Relaxed structures: Mn2Fe5

A uniaxial stress strained Mn2Fe5 along [0001]. Positive strain is tensile. Indices refer to the conventional cell of the ordered crystal (R-3m). On the cubic axes of the simpler crystal in which Mn and Fe aren't told apart, [0001] is of the type <111>. The atoms and the rest of the lattice relaxed, so that the only stress is the imposed one.

Mn2Fe5 (R-3m), +1.5% uniaxial strain along [0001], relaxed in PBE (VASP) (doubtful):
{"group": "R-3m", "cell": {"a": 2.44, "c": 42.652}, "sites": [["Fe", "3a", 0, 0, 0], ["Fe", "6c", 0, 0, 0.2862], ["Fe", "6c", 0, 0, 0.4281], ["Mn", "6c", 0, 0, 0.1421]]}

Mn2Fe5 (R-3m), +3% uniaxial strain along [0001], relaxed in PBE (VASP) (doubtful):
{"group": "R-3m", "cell": {"a": 2.435, "c": 43.282}, "sites": [["Fe", "3a", 0, 0, 0], ["Fe", "6c", 0, 0, 0.2863], ["Fe", "6c", 0, 0, 0.4282], ["Mn", "6c", 0, 0, 0.142]]}

Mn2Fe5 (R-3m), +4.5% uniaxial strain along [0001], relaxed in PBE (VASP) (doubtful):
{"group": "R-3m", "cell": {"a": 2.429, "c": 43.912}, "sites": [["Fe", "3a", 0, 0, 0], ["Fe", "6c", 0, 0, 0.2864], ["Fe", "6c", 0, 0, 0.4282], ["Mn", "6c", 0, 0, 0.1419]]}

Mn2Fe5 (R-3m), +4.5% uniaxial strain along [0001], other dimensions held, relaxed in PBE (VASP) (doubtful):
{"group": "R-3m", "cell": {"a": 2.447, "c": 43.912}, "sites": [["Fe", "3a", 0, 0, 0], ["Fe", "6c", 0, 0, 0.2864], ["Fe", "6c", 0, 0, 0.4283], ["Mn", "6c", 0, 0, 0.1418]]}
